Relaxed structures: Hf4AgZnAl6

Shear strain was applied to Hf4AgZnAl6 between [010] and [100]. The strain is the decrease of the right angle between them, in hundredths of a radian. Indices refer to the conventional cell of the ordered crystal (C2/m). On the hexagonal axes of the simpler crystal in which Zn and Ag aren't told apart, [010] is of the type <11-20>. Only the atoms relaxed in the strained cells.

Hf4AgZnAl6 (C2/m), +1.5% shear strain between [010] and [100], relaxed in PBEsol (GPAW):
{"group": "P-1", "cell": {"a": 5.163, "b": 5.231, "c": 9.09, "alpha": 91.08, "beta": 105.95, "gamma": 119.04}, "sites": [["Ag", "1g", 0, 0.5, 0.5], ["Al", "1b", 0, 0, 0.5], ["Al", "1c", 0, 0.5, 0], ["Al", "1d", 0.5, 0, 0], ["Al", "1h", 0.5, 0.5, 0.5], ["Al", "2i", 0.0006, 0.2482, 0.2495], ["Hf", "2i", 0.3731, 0.9345, 0.3084], ["Hf", "2i", 0.3791, 0.4362, 0.8149], ["Zn", "1a", 0, 0, 0]]}

Hf4AgZnAl6 (C2/m), +3% shear strain between [010] and [100], relaxed in PBEsol (GPAW):
{"group": "P-1", "cell": {"a": 5.129, "b": 5.265, "c": 9.084, "alpha": 91.22, "beta": 105.78, "gamma": 119.04}, "sites": [["Ag", "1g", 0, 0.5, 0.5], ["Al", "1b", 0, 0, 0.5], ["Al", "1c", 0, 0.5, 0], ["Al", "1d", 0.5, 0, 0], ["Al", "1h", 0.5, 0.5, 0.5], ["Al", "2i", 0.0003, 0.2479, 0.2494], ["Hf", "2i", 0.3728, 0.9342, 0.3084], ["Hf", "2i", 0.3792, 0.4365, 0.8148], ["Zn", "1a", 0, 0, 0]]}

Hf4AgZnAl6 (C2/m), +4.5% shear strain between [010] and [100], relaxed in PBEsol (GPAW):
{"group": "P-1", "cell": {"a": 5.095, "b": 5.274, "c": 9.078, "alpha": 73.52, "beta": 74.4, "gamma": 61.44}, "sites": [["Ag", "1h", 0.5, 0.5, 0.5], ["Al", "1b", 0, 0, 0.5], ["Al", "1d", 0.5, 0, 0], ["Al", "1e", 0.5, 0.5, 0], ["Al", "1g", 0, 0.5, 0.5], ["Al", "2i", 0.2475, 0.7525, 0.2494], ["Hf", "2i", 0.0575, 0.5632, 0.8148], ["Hf", "2i", 0.4384, 0.9339, 0.6916], ["Zn", "1a", 0, 0, 0]]}
